Crystal record: VWMo2Si8 (I-4m2)

The starting structure is that of WSi2 (I4/mmm), with 1/2 of the W replaced by Mo and 1/4 of the W replaced by V in one ordered arrangement.

Method
PBE: plane-wave DFT (GPAW), gave the structure
PET-OMAD-S: machine-learned potential, relaxed for itself
AM05: plane-wave DFT (VASP), relaxed for itself

Computing times, on virtual CPUs of a shared server
Method | k-points | One run
PBE (GPAW) | 7×7×7 | 1.8 min on 8 CPUs
AM05 (VASP) | 7×7×7 | not given
SCAN (VASP) | 7×7×7 | not given
PET-OMAD-S | n/a | under 1 s on 1 CPU
One run is the wall time to compute the 12-atom cell from scratch, at fixed geometry with those k-points, plus any analysis of its bands, orbitals and charges, which differs between methods.

The density of states is a broadened average over interpolated bands, and can be 20% or more from the value at the Fermi level itself. A review of the runs doubts the density of states, as the average over energy may be far from the value at the Fermi level itself, and can even change the other way.

Structure
The crystal is tetragonal (I-4m2). Its primitive cell in fractional coordinates:
a, b, c = 4.532, 4.532, 8.503 Å; α, β, γ = 105.46°, 105.46°, 90°
Si 0.1684 0.1684 0.3369
Si 0.3312 0.3312 0.6624
Si 0.9174 0.4174 0.8348
Si 0.0859 0.5859 0.1718
Si 0.6688 0.6688 0.3376
Si 0.8316 0.8316 0.6631
Si 0.4141 0.9141 0.8282
Si 0.5826 0.0826 0.1652
V 0.25 0.75 0.5
Mo 0 0 0
Mo 0.75 0.25 0.5
W 0.5 0.5 0

Stability
At 0 K, PET-OMAD-S finds no imaginary vibration in a supercell of 48 atoms.

Properties
Method | Formation energy (eV/atom) | Volume per atom (Å³) | Bulk modulus (GPa) | Density of states within 0.4 eV of E_F (states/eV per atom)
PBE | −0.429 | 13.48 | n/a | 0.26
PET-OMAD-S | −0.548 | 13.12 | 198 | n/a
AM05 | −0.604 | 13.01 | n/a | 0.25

It has no band gap in PBE, and the states at the Fermi level are mainly Mo d and V d.